Relaxed structures: Pb5SSe2Te2

In Pb5SSe2Te2, every Pb atom was replaced by Ge or Sn. Each began in the structure of Pb5SSe2Te2, and the atoms and the lattice relaxed within its symmetry.

Pb5SSe2Te2 (R-3m), relaxed in PBEsol:
{"group": "R-3m", "cell": {"a": 4.381, "c": 53.619}, "sites": [["Pb", "3b", 0, 0, 0.5], ["Pb", "6c", 0, 0, 0.0939], ["Pb", "6c", 0, 0, 0.3037], ["S", "3a", 0, 0, 0], ["Se", "6c", 0, 0, 0.3954], ["Te", "6c", 0, 0, 0.2029]]}

Sn5SSe2Te2 (R-3m), relaxed in PBEsol:
{"group": "R-3m", "cell": {"a": 4.277, "c": 52.028}, "sites": [["S", "3a", 0, 0, 0], ["Se", "6c", 0, 0, 0.395], ["Sn", "3b", 0, 0, 0.5], ["Sn", "6c", 0, 0, 0.0936], ["Sn", "6c", 0, 0, 0.304], ["Te", "6c", 0, 0, 0.2032]]}

Sn5SSe2Te2 (R-3m), held on the lattice of Pb5SSe2Te2, relaxed in r2SCAN:
{"group": "R-3m", "cell": {"a": 4.44, "c": 54.313}, "sites": [["S", "3a", 0, 0, 0], ["Se", "6c", 0, 0, 0.3956], ["Sn", "3b", 0, 0, 0.5], ["Sn", "6c", 0, 0, 0.0941], ["Sn", "6c", 0, 0, 0.3036], ["Te", "6c", 0, 0, 0.2028]]}

Sn5SSe2Te2 (R-3m), held on the lattice of Pb5SSe2Te2, relaxed in PBEsol:
{"group": "R-3m", "cell": {"a": 4.381, "c": 53.619}, "sites": [["S", "3a", 0, 0, 0], ["Se", "6c", 0, 0, 0.3954], ["Sn", "3b", 0, 0, 0.5], ["Sn", "6c", 0, 0, 0.0939], ["Sn", "6c", 0, 0, 0.3038], ["Te", "6c", 0, 0, 0.203]]}
